Relaxed structures: K2MgSnO4

In K2MgSnO4, every Sn atom was replaced by Si, Ge, Zr or Pb. Each began in the structure of K2MgSnO4, and the atoms and the lattice relaxed within its symmetry.

K2MgGeO4 (F-43m), held on the lattice of K2MgSnO4, relaxed in PBE (VASP):
{"group": "F-43m", "cell": {"a": 8.886}, "sites": [["Ge", "4c", 0.25, 0.25, 0.25], ["K", "4b", 0, 0, 0.5], ["K", "4d", 0.25, 0.25, 0.75], ["Mg", "4a", 0, 0, 0], ["O", "16e", 0.1324, 0.1324, 0.1324]]}
